Relaxed structures: Ti3C2Si

In Ti3C2Si, every Ti atom was replaced by V, Zr or Ta. Each began in the structure of Ti3C2Si, and the atoms and the lattice relaxed within its symmetry.

Ti3C2Si (P63/mmc), relaxed in WC (Quantum ESPRESSO):
{"group": "P6_3/mmc", "cell": {"a": 3.049, "c": 17.599}, "sites": [["C", "4f", "1/3", "2/3", 0.5722], ["Si", "2b", 0, 0, 0.25], ["Ti", "2a", 0, 0, 0], ["Ti", "4f", "1/3", "2/3", 0.1349]]}

Ti3C2Si (P63/mmc), relaxed in vdW-DF2 (VASP):
{"group": "P6_3/mmc", "cell": {"a": 3.138, "c": 17.916}, "sites": [["C", "4f", "1/3", "2/3", 0.573], ["Si", "2b", 0, 0, 0.25], ["Ti", "2a", 0, 0, 0], ["Ti", "4f", "1/3", "2/3", 0.1351]]}

Ti3C2Si (P63/mmc), relaxed in HSE03 (our DFT code):
{"group": "P6_3/mmc", "cell": {"a": 3.051, "c": 17.623}, "sites": [["C", "4f", "1/3", "2/3", 0.5724], ["Si", "2b", 0, 0, 0.25], ["Ti", "2a", 0, 0, 0], ["Ti", "4f", "1/3", "2/3", 0.1346]]}

V3C2Si (P63/mmc), relaxed in vdW-DF2 (VASP):
{"group": "P6_3/mmc", "cell": {"a": 3.01, "c": 17.122}, "sites": [["C", "4f", "1/3", "2/3", 0.573], ["Si", "2b", 0, 0, 0.25], ["V", "2a", 0, 0, 0], ["V", "4f", "1/3", "2/3", 0.1364]]}

V3C2Si (P63/mmc), relaxed in HSE06 (our DFT code):
{"group": "P6_3/mmc", "cell": {"a": 2.901, "c": 16.814}, "sites": [["C", "4f", "1/3", "2/3", 0.5723], ["Si", "2b", 0, 0, 0.25], ["V", "2a", 0, 0, 0], ["V", "4f", "1/3", "2/3", 0.1361]]}

Zr3C2Si (P63/mmc), relaxed in WC (Quantum ESPRESSO):
{"group": "P6_3/mmc", "cell": {"a": 3.316, "c": 18.781}, "sites": [["C", "4f", "1/3", "2/3", 0.574], ["Si", "2b", 0, 0, 0.25], ["Zr", "2a", 0, 0, 0], ["Zr", "4f", "1/3", "2/3", 0.1383]]}

Zr3C2Si (P63/mmc), relaxed in vdW-DF2 (VASP):
{"group": "P6_3/mmc", "cell": {"a": 3.416, "c": 19.081}, "sites": [["C", "4f", "1/3", "2/3", 0.5747], ["Si", "2b", 0, 0, 0.25], ["Zr", "2a", 0, 0, 0], ["Zr", "4f", "1/3", "2/3", 0.139]]}

Zr3C2Si (P63/mmc), relaxed in HSE03 (our DFT code):
{"group": "P6_3/mmc", "cell": {"a": 3.327, "c": 18.817}, "sites": [["C", "4f", "1/3", "2/3", 0.5741], ["Si", "2b", 0, 0, 0.25], ["Zr", "2a", 0, 0, 0], ["Zr", "4f", "1/3", "2/3", 0.1382]]}

Ta3C2Si (P63/mmc), relaxed in vdW-DF2 (VASP):
{"group": "P6_3/mmc", "cell": {"a": 3.258, "c": 17.834}, "sites": [["C", "4f", "1/3", "2/3", 0.5736], ["Si", "2b", 0, 0, 0.25], ["Ta", "2a", 0, 0, 0], ["Ta", "4f", "1/3", "2/3", 0.1432]]}

Ta3C2Si (P63/mmc), relaxed in r2SCAN+SOC (our DFT code):
{"group": "P6_3/mmc", "cell": {"a": 3.162, "c": 17.701}, "sites": [["C", "4f", "1/3", "2/3", 0.573], ["Si", "2b", 0, 0, 0.25], ["Ta", "2a", 0, 0, 0], ["Ta", "4f", "1/3", "2/3", 0.1422]]}

Ta3C2Si (P63/mmc), relaxed in HSE06 (our DFT code):
{"group": "P6_3/mmc", "cell": {"a": 3.147, "c": 17.77}, "sites": [["C", "4f", "1/3", "2/3", 0.5727], ["Si", "2b", 0, 0, 0.25], ["Ta", "2a", 0, 0, 0], ["Ta", "4f", "1/3", "2/3", 0.1414]]}

V3C2Si (P63/mmc), held on the lattice of Ti3C2Si, relaxed in r2SCAN (our DFT code):
{"group": "P6_3/mmc", "cell": {"a": 3.067, "c": 17.684}, "sites": [["C", "4f", "1/3", "2/3", 0.5716], ["Si", "2b", 0, 0, 0.25], ["V", "2a", 0, 0, 0], ["V", "4f", "1/3", "2/3", 0.1312]]}

V3C2Si (P63/mmc), held on the lattice of Ti3C2Si, relaxed in PBEsol (our DFT code):
{"group": "P6_3/mmc", "cell": {"a": 3.042, "c": 17.581}, "sites": [["C", "4f", "1/3", "2/3", 0.5711], ["Si", "2b", 0, 0, 0.25], ["V", "2a", 0, 0, 0], ["V", "4f", "1/3", "2/3", 0.1311]]}

V3C2Si (P63/mmc), held on the lattice of Ti3C2Si, relaxed in vdW-DF2 (VASP):
{"group": "P6_3/mmc", "cell": {"a": 3.138, "c": 17.916}, "sites": [["C", "4f", "1/3", "2/3", 0.5722], ["Si", "2b", 0, 0, 0.25], ["V", "2a", 0, 0, 0], ["V", "4f", "1/3", "2/3", 0.1309]]}

V3C2Si (P63/mmc), held on the lattice of Ti3C2Si, relaxed in r2SCAN+SOC (our DFT code):
{"group": "P6_3/mmc", "cell": {"a": 3.067, "c": 17.685}, "sites": [["C", "4f", "1/3", "2/3", 0.5716], ["Si", "2b", 0, 0, 0.25], ["V", "2a", 0, 0, 0], ["V", "4f", "1/3", "2/3", 0.1312]]}

V3C2Si (P63/mmc), held on the lattice of Ti3C2Si, relaxed in HSE06 (our DFT code):
{"group": "P6_3/mmc", "cell": {"a": 3.049, "c": 17.611}, "sites": [["C", "4f", "1/3", "2/3", 0.5716], ["Si", "2b", 0, 0, 0.25], ["V", "2a", 0, 0, 0], ["V", "4f", "1/3", "2/3", 0.1308]]}
